Relaxed structures: Ti3Pd5

In Ti3Pd5, one Ti atom in 12 (next to 10 Pd and 4 Ti) was replaced by Cr or Pt. All runs used one cell of 32 atoms, in which the atoms and the lattice relaxed.

Ti3Pd5 (P4/mmm), relaxed in TM (VASP):
{"group": "P4/mmm", "cell": {"a": 3.267, "c": 11.411}, "sites": [["Pd", "1b", 0, 0, 0.5], ["Pd", "2g", 0, 0, 0.2569], ["Pd", "2h", 0.5, 0.5, 0.1202], ["Ti", "1a", 0, 0, 0], ["Ti", "2h", 0.5, 0.5, 0.364]]}

Cr substituting for Ti (next to 10 Pd and 4 Ti) in Ti3Pd5 (P4/mmm), 1 in 12, spin-polarized, relaxed in r2SCAN (VASP):
{"group": "I4/mmm", "cell": {"a": 6.551, "c": 22.915}, "sites": [["Cr", "2a", 0, 0, 0], ["Pd", "4d", 0, 0.5, 0.25], ["Pd", "4e", 0, 0, 0.1279], ["Pd", "4e", 0, 0, 0.2493], ["Pd", "4e", 0, 0, 0.3699], ["Pd", "8g", 0, 0.5, 0.129], ["Pd", "16m", 0.2465, 0.2465, 0.4399], ["Ti", "2b", 0, 0, 0.5], ["Ti", "4c", 0, 0.5, 0], ["Ti", "16m", 0.2499, 0.2499, 0.1817]]}

Cr substituting for Ti (next to 10 Pd and 4 Ti) in Ti3Pd5 (P4/mmm), 1 in 12, spin-polarized, relaxed in PBEsol (Quantum ESPRESSO):
{"group": "I4/mmm", "cell": {"a": 6.506, "c": 22.634}, "sites": [["Cr", "2a", 0, 0, 0], ["Pd", "4d", 0, 0.5, 0.25], ["Pd", "4e", 0, 0, 0.1277], ["Pd", "4e", 0, 0, 0.2495], ["Pd", "4e", 0, 0, 0.3709], ["Pd", "8g", 0, 0.5, 0.1288], ["Pd", "16m", 0.2488, 0.2488, 0.4399], ["Ti", "2b", 0, 0, 0.5], ["Ti", "4c", 0, 0.5, 0], ["Ti", "16m", 0.2499, 0.2499, 0.1816]]}

Cr substituting for Ti (next to 10 Pd and 4 Ti) in Ti3Pd5 (P4/mmm), 1 in 12, spin-polarized, relaxed in TM (VASP):
{"group": "I4/mmm", "cell": {"a": 6.522, "c": 22.787}, "sites": [["Cr", "2a", 0, 0, 0], ["Pd", "4d", 0, 0.5, 0.25], ["Pd", "4e", 0, 0, 0.1275], ["Pd", "4e", 0, 0, 0.2496], ["Pd", "4e", 0, 0, 0.3715], ["Pd", "8g", 0, 0.5, 0.1284], ["Pd", "16m", 0.2491, 0.2491, 0.4398], ["Ti", "2b", 0, 0, 0.5], ["Ti", "4c", 0, 0.5, 0], ["Ti", "16m", 0.25, 0.25, 0.3182]]}
